Computed properties of Ta5C4N (R-3m)

Ta5C4N was derived from Nb5C4N (R-3m; itself made from NbC by substitution) by replacing Nb by Ta.

Method
The geometry is from r2SCAN (our DFT code, 500 eV cutoff) under symmetry constraints. Values from PBEsol (our DFT code) and the machine-learned potential PET-OMat-S follow a separate relaxation.

Computing times, on virtual CPUs of a shared AMD EPYC server
Method | k-points | One run
r2SCAN (our DFT code) | 11×11×11 | 87 s on 1 CPU
PBEsol (our DFT code) | 11×11×11 | 67 s on 1 CPU
OFR2 (VASP) | 11×11×11 | not given
r2SCAN (our DFT code, second run) | 11×11×11 | 72 s on 2 CPUs
HSE06 (our DFT code) | 10×10×10 | 26 s on 16 CPUs
PET-OMat-S | n/a | under 1 s on 1 CPU
One run is the wall time to compute the 10-atom cell from scratch, at fixed geometry with those k-points, plus any analysis of its bands, orbitals and charges, which differs between methods.

The formation energy's elemental references include diamond-cubic C. The density of states is a broadened average over interpolated bands, and can be 20% or more from the value at the Fermi level itself.

Structure
data_Ta5C4N
_symmetry_space_group_name_H-M 'R-3m'
_symmetry_Int_Tables_number 166
_cell_length_a 3.146
_cell_length_b 3.146
_cell_length_c 38.616
_cell_angle_alpha 90
_cell_angle_beta 90
_cell_angle_gamma 120
loop_
_atom_site_label
_atom_site_fract_x
_atom_site_fract_y
_atom_site_fract_z
C1 0 0 0.3995
C2 0 0 0.2
N1 0 0 0
Ta1 0 0 0.0992
Ta2 0 0 0.2984
Ta3 0 0 0.5

Properties
Property | r2SCAN | PBEsol | PET-OMat-S
Formation energy (eV/atom) | −0.802 | −0.768 | −0.702
Volume per atom (Å³) | 11.03 | 10.86 | 11.18
Bulk modulus (GPa) | 334 | 342 | 308
Density of states at E_F (states/eV per atom) | 0.29 | 0.30 | n/a
Shear modulus (GPa) | 207 | 210 | 145
Debye temperature from elasticity (K) | 560 | 563 | 473
Highest phonon at Γ (cm⁻¹) | n/a | 687 | 644

It has no band gap in r2SCAN, and the states at the Fermi level are mainly Ta d. It has none in HSE06 either.

Stability
At 0 K, PBEsol finds no imaginary vibration at the zone centre.